Relaxed structures: K5AuO2S

In K5AuO2S, every Au atom was replaced by Ag or In. Each began in the structure of K5AuO2S, and the atoms and the lattice relaxed within its symmetry.

K5AuO2S (P4/mmm), relaxed in PBEsol (our DFT code):
{"group": "P4/mmm", "cell": {"a": 5.2, "c": 8.989}, "sites": [["Au", "1b", 0, 0, 0.5], ["K", "1a", 0, 0, 0], ["K", "4i", 0, 0.5, 0.244], ["O", "2g", 0, 0, 0.2788], ["S", "1c", 0.5, 0.5, 0]]}

K5AuO2S (P4/mmm), relaxed in SCAN+rVV10 (VASP):
{"group": "P4/mmm", "cell": {"a": 5.191, "c": 8.983}, "sites": [["Au", "1b", 0, 0, 0.5], ["K", "1a", 0, 0, 0], ["K", "4i", 0, 0.5, 0.2449], ["O", "2g", 0, 0, 0.2796], ["S", "1c", 0.5, 0.5, 0]]}

K5AgO2S (P4/mmm), relaxed in r2SCAN (VASP):
{"group": "P4/mmm", "cell": {"a": 5.208, "c": 9.159}, "sites": [["Ag", "1b", 0, 0, 0.5], ["K", "1a", 0, 0, 0], ["K", "4i", 0, 0.5, 0.2394], ["O", "2g", 0, 0, 0.2808], ["S", "1c", 0.5, 0.5, 0]]}

K5AgO2S (P4/mmm), relaxed in SCAN+rVV10 (VASP):
{"group": "P4/mmm", "cell": {"a": 5.169, "c": 9.091}, "sites": [["Ag", "1b", 0, 0, 0.5], ["K", "1a", 0, 0, 0], ["K", "4i", 0, 0.5, 0.2401], ["O", "2g", 0, 0, 0.281], ["S", "1c", 0.5, 0.5, 0]]}

K5AgO2S (P4/mmm), relaxed in HSE06 (our DFT code):
{"group": "P4/mmm", "cell": {"a": 5.221, "c": 9.207}, "sites": [["Ag", "1b", 0, 0, 0.5], ["K", "1a", 0, 0, 0], ["K", "4i", 0, 0.5, 0.2382], ["O", "2g", 0, 0, 0.2816], ["S", "1c", 0.5, 0.5, 0]]}

K5InO2S (P4/mmm), unstable to distortion according to a learned potential, relaxed in r2SCAN (VASP):
{"group": "P4/mmm", "cell": {"a": 5.209, "c": 9.57}, "sites": [["In", "1b", 0, 0, 0.5], ["K", "1a", 0, 0, 0], ["K", "4i", 0, 0.5, 0.2317], ["O", "2g", 0, 0, 0.2792], ["S", "1c", 0.5, 0.5, 0]]}

K5InO2S (P4/mmm), unstable to distortion according to a learned potential, relaxed in SCAN+rVV10 (VASP):
{"group": "P4/mmm", "cell": {"a": 5.171, "c": 9.5}, "sites": [["In", "1b", 0, 0, 0.5], ["K", "1a", 0, 0, 0], ["K", "4i", 0, 0.5, 0.2318], ["O", "2g", 0, 0, 0.2789], ["S", "1c", 0.5, 0.5, 0]]}

K5InO2S (P4/mmm), unstable to distortion according to a learned potential, relaxed in HSE06 (our DFT code):
{"group": "P4/mmm", "cell": {"a": 5.241, "c": 9.633}, "sites": [["In", "1b", 0, 0, 0.5], ["K", "1a", 0, 0, 0], ["K", "4i", 0, 0.5, 0.2306], ["O", "2g", 0, 0, 0.2805], ["S", "1c", 0.5, 0.5, 0]]}

K5AgO2S (P4/mmm), held on the lattice of K5AuO2S, relaxed in PBEsol (our DFT code):
{"group": "P4/mmm", "cell": {"a": 5.2, "c": 8.99}, "sites": [["Ag", "1b", 0, 0, 0.5], ["K", "1a", 0, 0, 0], ["K", "4i", 0, 0.5, 0.2398], ["O", "2g", 0, 0, 0.2789], ["S", "1c", 0.5, 0.5, 0]]}

K5AgO2S (P4/mmm), held on the lattice of K5AuO2S, relaxed in r2SCAN (VASP):
{"group": "P4/mmm", "cell": {"a": 5.227, "c": 9.07}, "sites": [["Ag", "1b", 0, 0, 0.5], ["K", "1a", 0, 0, 0], ["K", "4i", 0, 0.5, 0.2394], ["O", "2g", 0, 0, 0.2794], ["S", "1c", 0.5, 0.5, 0]]}

K5AgO2S (P4/mmm), held on the lattice of K5AuO2S, relaxed in SCAN+rVV10 (VASP):
{"group": "P4/mmm", "cell": {"a": 5.191, "c": 8.983}, "sites": [["Ag", "1b", 0, 0, 0.5], ["K", "1a", 0, 0, 0], ["K", "4i", 0, 0.5, 0.2398], ["O", "2g", 0, 0, 0.2791], ["S", "1c", 0.5, 0.5, 0]]}

K5AgO2S (P4/mmm), held on the lattice of K5AuO2S, relaxed in HSE06 (our DFT code):
{"group": "P4/mmm", "cell": {"a": 5.245, "c": 9.091}, "sites": [["Ag", "1b", 0, 0, 0.5], ["K", "1a", 0, 0, 0], ["K", "4i", 0, 0.5, 0.238], ["O", "2g", 0, 0, 0.2797], ["S", "1c", 0.5, 0.5, 0]]}
